Relaxed structures: CaNi4PbSi2

In CaNi4PbSi2, one Ni atom in 16 (7-fold site) was replaced by Fe, Cu or Pt. All runs used one cell of 32 atoms, in which the atoms and the lattice relaxed.

CaNi4PbSi2 (P-6m2), relaxed in PBEsol (VASP):
{"group": "P-6m2", "cell": {"a": 3.895, "c": 9.457}, "sites": [["Ca", "1c", "1/3", "2/3", 0], ["Ni", "2h", "1/3", "2/3", 0.3309], ["Ni", "2i", "2/3", "1/3", 0.2165], ["Pb", "1f", "2/3", "1/3", 0.5], ["Si", "2g", 0, 0, 0.2358]]}

Fe substituting for Ni (7-fold site) in CaNi4PbSi2 (P-6m2), 1 in 16, relaxed in PBEsol (VASP):
{"group": "P3m1", "cell": {"a": 7.809, "c": 9.41}, "sites": [["Ca", "1b", "1/3", "2/3", 0.9986], ["Ca", "3d", 0.33, 0.165, 0.0006], ["Fe", "1a", 0, 0, 0.2266], ["Ni", "1a", 0, 0, 0.7782], ["Ni", "1b", "1/3", "2/3", 0.3262], ["Ni", "1b", "1/3", "2/3", 0.6682], ["Ni", "3d", 0.0002, 0.5001, 0.7842], ["Ni", "3d", 0.0009, 0.5005, 0.217], ["Ni", "3d", 0.3341, 0.167, 0.6694], ["Ni", "3d", 0.3406, 0.1703, 0.3323], ["Pb", "1a", 0, 0, 0.5003], ["Pb", "3d", 0.5, 0.0001, 0.5009], ["Si", "1c", "2/3", "1/3", 0.233], ["Si", "1c", "2/3", "1/3", 0.7645], ["Si", "3d", 0.1651, 0.3302, 0.2347], ["Si", "3d", 0.1669, 0.3338, 0.7622]]}

Cu substituting for Ni (7-fold site) in CaNi4PbSi2 (P-6m2), 1 in 16, relaxed in PBEsol (VASP):
{"group": "P3m1", "cell": {"a": 7.805, "c": 9.459}, "sites": [["Ca", "1b", "1/3", "2/3", 0], ["Ca", "3d", 0.3394, 0.1697, 0.9982], ["Cu", "1a", 0, 0, 0.2038], ["Ni", "1a", 0, 0, 0.7926], ["Ni", "1b", "1/3", "2/3", 0.3339], ["Ni", "1b", "1/3", "2/3", 0.6697], ["Ni", "3d", 0.3275, 0.1638, 0.329], ["Ni", "3d", 0.3309, 0.1655, 0.6707], ["Ni", "3d", 0.5002, 0.0004, 0.7817], ["Ni", "3d", 0.5012, 0.0024, 0.218], ["Pb", "1a", 0, 0, 0.5027], ["Pb", "3d", 0.5001, 0.0003, 0.5002], ["Si", "1c", "2/3", "1/3", 0.2379], ["Si", "1c", "2/3", "1/3", 0.7603], ["Si", "3d", 0.1664, 0.3329, 0.7656], ["Si", "3d", 0.1704, 0.3408, 0.2361]]}

Pt substituting for Ni (7-fold site) in CaNi4PbSi2 (P-6m2), 1 in 16, relaxed in PBEsol (VASP):
{"group": "P3m1", "cell": {"a": 7.82, "c": 9.5}, "sites": [["Ca", "1b", "1/3", "2/3", 0.9982], ["Ca", "3d", 0.3425, 0.1713, 0.9975], ["Ni", "1a", 0, 0, 0.7911], ["Ni", "1b", "1/3", "2/3", 0.3335], ["Ni", "1b", "1/3", "2/3", 0.6693], ["Ni", "3d", 0, 0.5, 0.7815], ["Ni", "3d", 0.331, 0.1655, 0.671], ["Ni", "3d", 0.3341, 0.1671, 0.335], ["Ni", "3d", 0.5009, 0.0018, 0.2202], ["Pb", "1a", 0, 0, 0.5032], ["Pb", "3d", 0.0002, 0.5001, 0.5015], ["Pt", "1a", 0, 0, 0.1888], ["Si", "1c", "2/3", "1/3", 0.241], ["Si", "1c", "2/3", "1/3", 0.7593], ["Si", "3d", 0.1667, 0.3333, 0.7635], ["Si", "3d", 0.1713, 0.3426, 0.235]]}
